Relaxed structures: MgTiO3

In MgTiO3, every O atom was replaced by S or Se. Each began in the structure of MgTiO3, and the atoms and the lattice relaxed within its symmetry.

MgTiO3 (P4mm), unstable to distortion according to a learned potential, relaxed in vdW-DF-C09 (SIESTA):
{"group": "P4mm", "cell": {"a": 3.686, "c": 4.442}, "sites": [["Mg", "1b", 0.5, 0.5, 0.7597], ["O", "1a", 0, 0, 0.5113], ["O", "2c", 0, 0.5, 0.9851], ["Ti", "1a", 0, 0, 0.1188]]}

MgTiS3 (P4mm), unstable to distortion according to a learned potential, relaxed in r2SCAN+D3(BJ) (VASP):
{"group": "P4mm", "cell": {"a": 4.687, "c": 5.565}, "sites": [["Mg", "1b", 0.5, 0.5, 0.8348], ["S", "1a", 0, 0, 0.4821], ["S", "2c", 0, 0.5, 0.9691], ["Ti", "1a", 0, 0, 0.1049]]}

MgTiS3 (P4mm), unstable to distortion according to a learned potential, relaxed in rev-vdW-DF2 (VASP):
{"group": "P4mm", "cell": {"a": 4.701, "c": 5.534}, "sites": [["Mg", "1b", 0.5, 0.5, 0.8276], ["S", "1a", 0, 0, 0.487], ["S", "2c", 0, 0.5, 0.9699], ["Ti", "1a", 0, 0, 0.1057]]}

MgTiS3 (P4mm), unstable to distortion according to a learned potential, relaxed in vdW-DF-C09 (SIESTA):
{"group": "P4mm", "cell": {"a": 4.683, "c": 5.287}, "sites": [["Mg", "1b", 0.5, 0.5, 0.7938], ["S", "1a", 0, 0, 0.5106], ["S", "2c", 0, 0.5, 0.9735], ["Ti", "1a", 0, 0, 0.1086]]}

MgTiSe3 (P4mm), unstable to distortion according to a learned potential, relaxed in rev-vdW-DF2 (VASP):
{"group": "P4mm", "cell": {"a": 4.969, "c": 5.769}, "sites": [["Mg", "1b", 0.5, 0.5, 0.8281], ["Se", "1a", 0, 0, 0.4932], ["Se", "2c", 0, 0.5, 0.9666], ["Ti", "1a", 0, 0, 0.1055]]}

MgTiSe3 (P4mm), unstable to distortion according to a learned potential, relaxed in vdW-DF-C09 (SIESTA):
{"group": "P4mm", "cell": {"a": 4.979, "c": 5.475}, "sites": [["Mg", "1b", 0.5, 0.5, 0.8015], ["Se", "1a", 0, 0, 0.5144], ["Se", "2c", 0, 0.5, 0.9697], ["Ti", "1a", 0, 0, 0.1047]]}
